Relaxed structures: Al7P3As4

The amount of Sb in Al7P3As4 was varied, by putting it in place of one P atom (site 3 of 3) in cells of 42 and 28 atoms. In each cell the atoms and the lattice relaxed.

Al7P3As4 (Cm), relaxed in PBEsol (VASP):
{"group": "Cm", "cell": {"a": 13.107, "b": 3.955, "c": 11.845, "beta": 95.73}, "sites": [["Al", "2a", 0.0752, 0.5, 0.2932], ["Al", "2a", 0.1463, 0, 0.5732], ["Al", "2a", 0.2173, 0.5, 0.8544], ["Al", "2a", 0.287, 0, 0.1345], ["Al", "2a", 0.3522, 0.5, 0.4273], ["Al", "2a", 0.4248, 0, 0.715], ["Al", "2a", 0.4969, 0.5, 0.0023], ["As", "2a", 0.0365, 0.5, 0.8936], ["As", "2a", 0.1089, 0, 0.1813], ["As", "2a", 0.3916, 0, 0.3182], ["As", "2a", 0.4639, 0.5, 0.6059], ["P", "2a", 0.1791, 0.5, 0.4695], ["P", "2a", 0.2497, 0, 0.7503], ["P", "2a", 0.3205, 0.5, 0.0313]]}

Al7P3As4 (Cm), relaxed in r2SCAN (VASP):
{"group": "Cm", "cell": {"a": 13.103, "b": 3.953, "c": 11.845, "beta": 95.75}, "sites": [["Al", "2a", 0.0749, 0.5, 0.2927], ["Al", "2a", 0.1462, 0, 0.573], ["Al", "2a", 0.2172, 0.5, 0.8547], ["Al", "2a", 0.287, 0, 0.1352], ["Al", "2a", 0.3525, 0.5, 0.4276], ["Al", "2a", 0.425, 0, 0.7149], ["Al", "2a", 0.497, 0.5, 0.0021], ["As", "2a", 0.0363, 0.5, 0.8935], ["As", "2a", 0.1087, 0, 0.181], ["As", "2a", 0.3917, 0, 0.3186], ["As", "2a", 0.4639, 0.5, 0.6061], ["P", "2a", 0.179, 0.5, 0.4689], ["P", "2a", 0.2498, 0, 0.7502], ["P", "2a", 0.3207, 0.5, 0.0317]]}

Sb substituting for P (site 3 of 3) in Al7P3As4 (Cm), 11.1% Sb, relaxed in HSE06 (VASP):
42
Lattice="-6.5881 -5.9596 -0.0004 6.5881 -5.9596 0.0004 -1.1971 0 11.8564" pbc="T T T"
Al 6.539 -5.96 0.018
P -2.396 -7.938 0.393
P 4.191 -5.96 0.368
P -2.396 -3.981 0.393
Al 3.636 -7.94 1.591
Al -2.996 -5.96 1.607
Al 3.636 -3.979 1.591
As 1.23 -7.966 2.081
As -5.389 -5.96 2.136
As 1.23 -3.953 2.081
Al 0.542 -5.96 3.285
Al 0.665 -9.915 3.453
Al 0.665 -2.004 3.453
As -1.762 -9.901 3.749
As -1.762 -2.018 3.749
As -1.858 -5.96 3.769
Al 4.338 -5.96 5.027
Al -2.448 -7.955 5.075
Al -2.448 -3.965 5.075
P -4.782 -7.911 5.556
Sb 1.799 -5.96 5.557
P -4.782 -4.008 5.556
Al -5.314 -5.96 6.811
Al 1.189 -8.103 6.9
Al 1.189 -3.816 6.9
As -1.244 -7.972 7.214
As 5.433 -5.96 7.208
As -1.244 -3.947 7.214
Al -1.88 -9.951 8.482
Al -1.841 -5.96 8.487
Al -1.88 -1.968 8.482
P -4.179 -5.96 8.915
P 2.376 -7.965 8.956
P 2.376 -3.954 8.956
Al 1.811 -5.96 10.15
Al -4.747 -7.929 10.169
Al -4.747 -3.99 10.169
As -0.599 -9.949 10.574
As -0.605 -5.96 10.599
As -0.599 -1.97 10.574
Al -1.246 -7.968 11.849
Al -1.246 -3.951 11.849

Sb substituting for P (site 3 of 3) in Al7P3As4 (Cm), 11.1% Sb, relaxed in PBEsol (VASP):
42
Lattice="-6.59 -5.9678 -0.0035 6.59 -5.9678 0.0035 -1.1918 0 11.8521" pbc="T T T"
Al 6.541 -5.968 0.021
P -2.398 -7.948 0.392
P 4.192 -5.968 0.365
P -2.398 -3.988 0.392
Al 3.64 -7.95 1.585
Al -2.998 -5.968 1.601
Al 3.64 -3.986 1.585
As 1.234 -7.978 2.082
As -5.392 -5.968 2.136
As 1.234 -3.958 2.082
Al 0.543 -5.968 3.285
Al 0.671 -9.928 3.457
Al 0.671 -2.008 3.457
As -1.76 -9.912 3.74
As -1.76 -2.023 3.74
As -1.861 -5.968 3.766
Al 4.345 -5.968 5.021
Al -2.449 -7.967 5.071
Al -2.449 -3.969 5.071
P -4.781 -7.921 5.557
Sb 1.802 -5.968 5.562
P -4.781 -4.015 5.557
Al -5.309 -5.968 6.81
Al 1.193 -8.119 6.904
Al 1.193 -3.817 6.904
As -1.243 -7.983 7.21
As 5.44 -5.968 7.206
As -1.243 -3.953 7.21
Al -1.881 -9.967 8.477
Al -1.837 -5.968 8.485
Al -1.881 -1.969 8.477
P -4.175 -5.968 8.912
P 2.379 -7.975 8.959
P 2.379 -3.96 8.959
Al 1.815 -5.968 10.146
Al -4.741 -7.939 10.163
Al -4.741 -3.997 10.163
As -0.592 -9.964 10.568
As -0.601 -5.968 10.6
As -0.592 -1.971 10.568
Al -1.242 -7.981 11.845
Al -1.242 -3.954 11.845

Sb substituting for P (site 3 of 3) in Al7P3As4 (Cm), 11.1% Sb, relaxed in r2SCAN (VASP):
42
Lattice="-6.5892 -5.9649 -0.0024 6.5892 -5.9649 0.0024 -1.1937 0 11.8538" pbc="T T T"
Al 6.541 -5.965 0.019
P -2.396 -7.945 0.393
P 4.192 -5.965 0.371
P -2.396 -3.985 0.393
Al 3.637 -7.947 1.593
Al -2.996 -5.965 1.606
Al 3.637 -3.982 1.593
As 1.231 -7.973 2.081
As -5.39 -5.965 2.133
As 1.231 -3.957 2.081
Al 0.542 -5.965 3.281
Al 0.666 -9.924 3.451
Al 0.666 -2.005 3.451
As -1.76 -9.91 3.748
As -1.76 -2.02 3.748
As -1.858 -5.965 3.768
Al 4.343 -5.965 5.027
Al -2.446 -7.961 5.073
Al -2.446 -3.969 5.073
P -4.782 -7.917 5.553
Sb 1.8 -5.965 5.556
P -4.782 -4.013 5.553
Al -5.314 -5.965 6.808
Al 1.19 -8.112 6.9
Al 1.19 -3.818 6.9
As -1.243 -7.979 7.213
As 5.436 -5.965 7.209
As -1.243 -3.951 7.213
Al -1.877 -9.96 8.48
Al -1.839 -5.965 8.485
Al -1.877 -1.97 8.48
P -4.178 -5.965 8.912
P 2.379 -7.972 8.956
P 2.379 -3.958 8.956
Al 1.815 -5.965 10.149
Al -4.745 -7.936 10.166
Al -4.745 -3.994 10.166
As -0.596 -9.958 10.572
As -0.602 -5.965 10.596
As -0.596 -1.972 10.572
Al -1.242 -7.975 11.845
Al -1.242 -3.955 11.845

Sb substituting for P (site 3 of 3) in Al7P3As4 (Cm), 16.7% Sb, relaxed in HSE06 (VASP):
28
Lattice="-6.6054 1.9926 -0.0015 0.0002 7.9709 0.0003 1.198 -3.9859 -11.8898" pbc="T T T"
P -1.195 0.007 -11.475
P -1.21 3.978 -11.524
Al -1.782 -2 -10.306
Al -1.769 2 -10.279
As -4.185 2.028 -9.789
As -4.182 5.939 -9.828
Al -4.83 -0.02 -8.619
Al -4.746 4.003 -8.425
As -0.617 -2.03 -8.147
As -0.569 2.028 -8.123
Al -1.053 0.002 -6.852
Al -1.252 3.979 -6.793
Sb -3.596 0.002 -6.326
P -3.596 3.985 -6.315
Al -4.209 5.844 -4.972
Al -4.184 2.128 -4.95
As -0.047 3.957 -4.657
As -0.006 0.03 -4.635
Al -0.698 1.999 -3.351
Al -0.665 5.973 -3.406
P -3.021 2.019 -2.879
P -3.007 5.95 -2.917
Al -3.565 3.995 -1.652
Al -3.581 7.961 -1.718
As -6.009 3.992 -1.259
As -6.015 7.965 -1.309
Al -0.047 4.006 0.001
Al -0.058 7.951 -0.023

Sb substituting for P (site 3 of 3) in Al7P3As4 (Cm), 16.7% Sb, relaxed in PBEsol (VASP):
28
Lattice="-6.6077 1.9955 -0.0037 -0.0001 7.9816 0.0002 1.1947 -3.9911 -11.8871" pbc="T T T"
Al 1.147 0.022 -11.885
P -1.198 0.008 -11.471
P -1.216 3.982 -11.526
Al -1.784 -2.004 -10.312
Al -1.772 2.004 -10.282
As -4.188 2.033 -9.786
As -4.184 5.943 -9.83
Al -4.833 -0.023 -8.622
Al -4.746 4.01 -8.42
As -0.622 -2.035 -8.149
As -0.571 2.035 -8.126
Al -1.052 0.003 -6.856
Al -1.258 3.985 -6.793
Sb -3.6 0.002 -6.322
P -3.6 3.99 -6.311
Al -4.213 5.849 -4.968
Al -4.186 2.135 -4.943
As -0.05 3.961 -4.657
As -0.008 0.032 -4.634
Al -0.67 5.981 -3.41
Al -0.704 2.002 -3.348
P -3.026 2.023 -2.872
P -3.01 5.957 -2.914
Al -3.583 7.97 -1.722
Al -3.565 4.002 -1.649
As -6.01 3.998 -1.258
As -6.018 7.975 -1.315
Al -0.061 7.96 -0.026

Sb substituting for P (site 3 of 3) in Al7P3As4 (Cm), 16.7% Sb, relaxed in r2SCAN (VASP):
28
Lattice="-6.6073 1.9947 -0.003 0 7.9785 0.0002 1.1958 -3.9896 -11.889" pbc="T T T"
P -1.197 0.007 -11.473
P -1.213 3.982 -11.523
Al -1.785 -2.002 -10.305
Al -1.77 2.002 -10.278
As -4.187 2.03 -9.791
As -4.185 5.945 -9.83
Al -4.835 -0.02 -8.624
Al -4.748 4.007 -8.428
As -0.619 -2.031 -8.146
As -0.569 2.031 -8.122
Al -1.052 0.003 -6.851
Al -1.254 3.984 -6.794
Sb -3.6 0.002 -6.327
P -3.599 3.989 -6.316
Al -4.213 5.848 -4.972
Al -4.187 2.132 -4.949
As -0.049 3.961 -4.656
As -0.007 0.03 -4.633
Al -0.699 2.001 -3.351
Al -0.667 5.979 -3.406
P -3.023 2.022 -2.879
P -3.01 5.956 -2.917
Al -3.566 3.999 -1.651
Al -3.583 7.968 -1.719
As -6.011 3.996 -1.259
As -6.017 7.972 -1.311
Al -0.046 4.01 0
Al -0.058 7.958 -0.025
